Cd6ZnSe7 (R3m)

This crystal was built from Cd6ZnS7 (R3m; itself made from CdS by substitution) by replacing S by Se.

The geometry is from r2SCAN (our DFT code, 500 eV cutoff) under symmetry constraints. Single-point runs followed with the hybrid HSE06 (our DFT code).

Computing times, on virtual CPUs of a shared AMD EPYC server
Method | k-points | One run
r2SCAN (our DFT code) | 7×7×7 | 3.6 min on 2 CPUs
HSE06 (our DFT code) | 4×4×4 | 67 s on 8 CPUs
B3LYP+SOC (our DFT code) | 4×4×4 | 5.7 min on 16 CPUs
One run is the wall time to compute the 14-atom cell from scratch, at fixed geometry with those k-points, plus any analysis of its bands, orbitals and charges, which differs between methods.

For the thermal conductivity, force constants were fitted to randomly displaced supercells, with k-meshes of their own, for the phonons' Boltzmann equation with three-phonon, four-phonon and isotope scattering. The crystal is perfect, ordered and at its 0 K volume, and conduction and scattering by electrons are left out. With r2SCAN or PBEsol, half of about 90 measured crystals came within a fifth and nine in ten within a factor of 2, not counting the softest and most anharmonic, for which no value is given. Heat that tunnels between modes is added, by Wigner's formula. Where no program gave Born charges under r2SCAN, PBEsol's were used, which in eleven tests changed a value by up to 4%. A random alloy can conduct several times less than an ordered one, and tens of times less if its masses differ widely. A learned potential lacks long-range dipole forces, and is typically 10 to 25% from DFT.

The crystal is trigonal (R3m). Its primitive cell in extended XYZ format, in Å:
14
Lattice="-4.2846 0 0 2.1423 -3.7106 0 2.1423 1.2369 24.612" pbc="T T T"
Se 0 -2.474 21.859
Se 0 0 18.266
Se 2.142 -1.237 15.135
Se 0 -2.474 11.566
Se 0 0 7.986
Se -2.142 -1.237 4.406
Se 0 -2.474 0.826
Zn 2.142 -1.237 17.586
Cd 0 -2.474 24.507
Cd 0 0 20.923
Cd 0 -2.474 14.214
Cd 0 0 10.634
Cd -2.142 -1.237 7.054
Cd 0 -2.474 3.474

At 0 K, r2SCAN finds no imaginary vibration at the zone centre.

Method | Band gap (eV) | Formation energy (eV/atom) | Volume per atom (Å³) | Mean lattice thermal conductivity at 300 K (W/(m K))
r2SCAN | 1.06 | −0.762 | 27.95 | 4.75
HSE06 | 1.52 | n/a | n/a | n/a

In r2SCAN the gap is direct; the valence edge is mainly Se p; the conduction edge is mainly Cd s and Se s. PBEsol in our DFT code disagrees on the band gap, giving 0.49 eV. AM05 in the program VASP disagrees on the band gap, giving 0.55 eV.